Relaxed structures: SiGe

In SiGe, every Ge atom was replaced by C or Sn. Each began in the structure of SiGe, and the atoms and the lattice relaxed within its symmetry.

SiGe (Pmma), relaxed in PBEsol (Quantum ESPRESSO):
{"group": "Pmma", "cell": {"a": 3.921, "b": 3.919, "c": 11.089}, "sites": [["Ge", "2e", 0.25, 0, 0.805], ["Ge", "2f", 0.25, 0.5, 0.9352], ["Si", "2e", 0.25, 0, 0.3197], ["Si", "2f", 0.25, 0.5, 0.4397]]}

SiC (Pmma), unstable to distortion according to a learned potential, relaxed in PBEsol (Quantum ESPRESSO):
{"group": "Pmma", "cell": {"a": 2.787, "b": 2.558, "c": 11.921}, "sites": [["C", "2e", 0.25, 0, 0.8909], ["C", "2f", 0.25, 0.5, 0.9614], ["Si", "2e", 0.25, 0, 0.2147], ["Si", "2f", 0.25, 0.5, 0.3931]]}

SnSi (Pmma), relaxed in PBEsol (Quantum ESPRESSO):
{"group": "Pmma", "cell": {"a": 4.244, "b": 4.157, "c": 12.04}, "sites": [["Si", "2e", 0.25, 0, 0.3465], ["Si", "2f", 0.25, 0.5, 0.4499], ["Sn", "2e", 0.25, 0, 0.7768], ["Sn", "2f", 0.25, 0.5, 0.9279]]}
